Relaxed structures: MgYPt6

One point defect at a time was put into MgYPt6: Pt-on-Mg antisite; Pt-on-Y antisite; Y-on-Pt antisite (next to 4 Mg and 8 Pt). The perfect cell has 32 atoms. Its lattice was held, and the atoms relaxed.

MgYPt6 (P4/mmm), relaxed in r2SCAN (VASP):
{"group": "P4/mmm", "cell": {"a": 4.026, "c": 7.999}, "sites": [["Mg", "1b", 0, 0, 0.5], ["Pt", "1c", 0.5, 0.5, 0], ["Pt", "1d", 0.5, 0.5, 0.5], ["Pt", "4i", 0, 0.5, 0.2627], ["Y", "1a", 0, 0, 0]]}

MgYPt6 (P4/mmm), relaxed in PBEsol (VASP):
{"group": "P4/mmm", "cell": {"a": 3.996, "c": 7.941}, "sites": [["Mg", "1b", 0, 0, 0.5], ["Pt", "1c", 0.5, 0.5, 0], ["Pt", "1d", 0.5, 0.5, 0.5], ["Pt", "4i", 0, 0.5, 0.2612], ["Y", "1a", 0, 0, 0]]}

A neutral Pt-on-Mg antisite in MgYPt6 (P4/mmm), 32-atom cell, relaxed in r2SCAN (VASP):
{"group": "I4/mmm", "cell": {"a": 8.051, "c": 15.998}, "sites": [["Mg", "2b", 0, 0, 0.5], ["Mg", "4c", 0, 0.5, 0], ["Pt", "2a", 0, 0, 0], ["Pt", "8f", 0.25, 0.25, 0.25], ["Pt", "8h", 0.2476, 0.2476, 0], ["Pt", "16n", 0, 0.2497, 0.3813], ["Pt", "16n", 0, 0.2504, 0.1191], ["Y", "4d", 0, 0.5, 0.25], ["Y", "4e", 0, 0, 0.2506]]}

A neutral Pt-on-Mg antisite in MgYPt6 (P4/mmm), 32-atom cell, relaxed in PBEsol (VASP):
{"group": "I4/mmm", "cell": {"a": 7.992, "c": 15.881}, "sites": [["Mg", "2b", 0, 0, 0.5], ["Mg", "4c", 0, 0.5, 0], ["Pt", "2a", 0, 0, 0], ["Pt", "8f", 0.25, 0.25, 0.25], ["Pt", "8h", 0.2473, 0.2473, 0], ["Pt", "16n", 0, 0.2498, 0.1196], ["Pt", "16n", 0, 0.2499, 0.3806], ["Y", "4d", 0, 0.5, 0.25], ["Y", "4e", 0, 0, 0.2508]]}

A neutral Pt-on-Y antisite in MgYPt6 (P4/mmm), 32-atom cell, relaxed in r2SCAN (VASP):
{"group": "I4/mmm", "cell": {"a": 8.051, "c": 15.998}, "sites": [["Mg", "4d", 0, 0.5, 0.25], ["Mg", "4e", 0, 0, 0.2516], ["Pt", "2a", 0, 0, 0], ["Pt", "8f", 0.25, 0.25, 0.25], ["Pt", "8h", 0.2437, 0.2437, 0], ["Pt", "16n", 0, 0.2434, 0.1288], ["Pt", "16n", 0, 0.25, 0.3692], ["Y", "2b", 0, 0, 0.5], ["Y", "4c", 0, 0.5, 0]]}

A neutral Pt-on-Y antisite in MgYPt6 (P4/mmm), 32-atom cell, relaxed in PBEsol (VASP):
{"group": "I4/mmm", "cell": {"a": 7.992, "c": 15.881}, "sites": [["Mg", "4d", 0, 0.5, 0.25], ["Mg", "4e", 0, 0, 0.2516], ["Pt", "2a", 0, 0, 0], ["Pt", "8f", 0.25, 0.25, 0.25], ["Pt", "8h", 0.2442, 0.2442, 0], ["Pt", "16n", 0, 0.2437, 0.1281], ["Pt", "16n", 0, 0.2502, 0.37], ["Y", "2b", 0, 0, 0.5], ["Y", "4c", 0, 0.5, 0]]}

A neutral Y-on-Pt antisite (next to 4 Mg and 8 Pt) in MgYPt6 (P4/mmm), 32-atom cell, relaxed in r2SCAN (VASP):
{"group": "I4/mmm", "cell": {"a": 8.051, "c": 15.998}, "sites": [["Mg", "8h", 0.2352, 0.2352, 0], ["Pt", "2a", 0, 0, 0], ["Pt", "4c", 0, 0.5, 0], ["Pt", "4d", 0, 0.5, 0.25], ["Pt", "4e", 0, 0, 0.2524], ["Pt", "16n", 0, 0.2495, 0.1205], ["Pt", "16n", 0, 0.2548, 0.3813], ["Y", "2b", 0, 0, 0.5], ["Y", "8f", 0.25, 0.25, 0.25]]}

A neutral Y-on-Pt antisite (next to 4 Mg and 8 Pt) in MgYPt6 (P4/mmm), 32-atom cell, relaxed in PBEsol (VASP):
{"group": "I4/mmm", "cell": {"a": 7.992, "c": 15.881}, "sites": [["Mg", "8h", 0.2363, 0.2363, 0], ["Pt", "2a", 0, 0, 0], ["Pt", "4c", 0, 0.5, 0], ["Pt", "4d", 0, 0.5, 0.25], ["Pt", "4e", 0, 0, 0.2524], ["Pt", "16n", 0, 0.2495, 0.1211], ["Pt", "16n", 0, 0.2547, 0.3806], ["Y", "2b", 0, 0, 0.5], ["Y", "8f", 0.25, 0.25, 0.25]]}
